Relaxed structures: Al6P4AsSb

In Al6P4AsSb, one P atom in 12 (site 2 of 4) was replaced by Si, S or Se. All runs used one cell of 36 atoms, in which the atoms and the lattice relaxed.

Si substituting for P (site 2 of 4) in Al6P4AsSb (Cm), 1 in 12, relaxed in PBEsol (VASP):
36
Lattice="-2.5987 0 9.1607 7.4295 -5.8906 -0.0184 7.4295 5.8906 -0.0184" pbc="T T T"
Al 11.423 -1.964 0.492
Al 3.953 0.013 0.519
Al 11.383 1.95 0.501
Al 7.995 3.927 1.2
Al 7.945 -3.949 1.254
Al 7.945 0.022 1.254
Si 9.26 -1.964 1.604
P 9.254 1.977 1.647
P 1.825 -0.014 1.665
P 5.727 -3.943 2.175
P 5.727 0.016 2.175
P 5.803 3.927 2.152
Al 5.646 -1.964 3.54
Al 13.063 -0.016 3.521
Al 5.634 1.979 3.54
Al 9.523 -1.964 3.978
Al 2.141 0.001 3.991
Al 9.57 1.963 3.972
As 10.847 -0.009 4.629
As 3.417 1.972 4.647
As 3.423 -1.964 4.667
P 7.441 -1.964 5.142
P 0.036 0.005 5.127
P 7.465 1.959 5.109
Al 7.365 -3.929 6.484
Al 7.365 0.002 6.484
Al 7.372 3.927 6.463
Al 10.951 0.016 7.041
Al 3.526 -1.964 7.098
Al 3.522 1.947 7.059
Sb 5.089 -3.937 7.799
Sb 5.089 0.01 7.799
Sb 5.08 3.927 7.757
P 1.497 -1.964 8.304
P 8.955 0.005 8.262
P 1.525 1.958 8.28

S substituting for P (site 2 of 4) in Al6P4AsSb (Cm), 1 in 12, relaxed in PBEsol (VASP):
36
Lattice="-2.5435 0 9.0586 7.3357 -5.9902 0 7.3357 5.9902 0" pbc="T T T"
Al 11.339 -1.997 0.49
Al 3.929 -0.008 0.528
Al 11.264 2.005 0.528
Al 7.879 -4.057 1.183
Al 7.879 0.064 1.183
Al 7.883 3.993 1.197
S 9.133 -1.997 1.647
P 1.801 -0.009 1.653
P 9.137 2.006 1.653
P 5.714 -3.986 2.177
P 5.714 -0.007 2.177
P 5.696 3.993 2.195
Al 5.583 -1.997 3.519
Al 12.935 0.01 3.519
Al 5.6 1.987 3.519
Al 9.483 -1.997 3.984
Al 2.121 -0.009 3.964
Al 9.457 2.005 3.964
As 3.369 -1.997 4.606
As 10.705 0.009 4.589
As 3.369 1.988 4.589
P 7.394 -1.997 5.08
P 0.047 -0.004 5.107
P 7.383 2.001 5.107
Al 7.286 -3.994 6.403
Al 7.286 0.001 6.403
Al 7.276 3.993 6.425
Al 3.49 -1.997 7.035
Al 10.838 -0.004 7.037
Al 3.502 2 7.037
Sb 4.996 -3.981 7.669
Sb 4.996 -0.013 7.669
Sb 4.984 3.993 7.681
P 1.476 -1.997 8.246
P 8.805 0.005 8.248
P 1.469 1.992 8.248

Se substituting for P (site 2 of 4) in Al6P4AsSb (Cm), 1 in 12, relaxed in PBEsol (VASP):
36
Lattice="-2.5533 0 9.0826 7.3579 -6.0081 -0.0018 7.3579 6.0081 -0.0018" pbc="T T T"
Al 11.458 -2.003 0.444
Al 3.934 -0.005 0.524
Al 11.292 2.008 0.523
Al 7.844 -4.141 1.17
Al 7.844 0.135 1.17
Al 7.919 4.005 1.196
Se 9.157 -2.003 1.631
P 1.808 -0.021 1.661
P 9.166 2.024 1.66
P 5.703 -4.009 2.191
P 5.703 0.004 2.191
P 5.738 4.005 2.2
Al 5.6 -2.003 3.526
Al 12.969 0.002 3.529
Al 5.612 2 3.53
Al 2.124 -0.01 3.978
Al 9.481 2.013 3.977
Al 9.512 -2.003 4.07
As 3.378 -2.003 4.619
As 10.738 0.016 4.602
As 3.38 1.986 4.604
P 7.399 -2.003 5.114
P 0.045 -0.003 5.121
P 7.403 2.006 5.119
Al 7.308 -4.009 6.426
Al 7.308 0.004 6.426
Al 7.298 4.005 6.44
Al 10.884 0.003 7.041
Al 3.526 1.999 7.043
Al 3.499 -2.003 7.054
Sb 5.009 -3.993 7.679
Sb 5.009 -0.012 7.679
Sb 4.998 4.005 7.699
P 1.481 -2.003 8.268
P 8.852 0.015 8.251
P 1.494 1.987 8.253
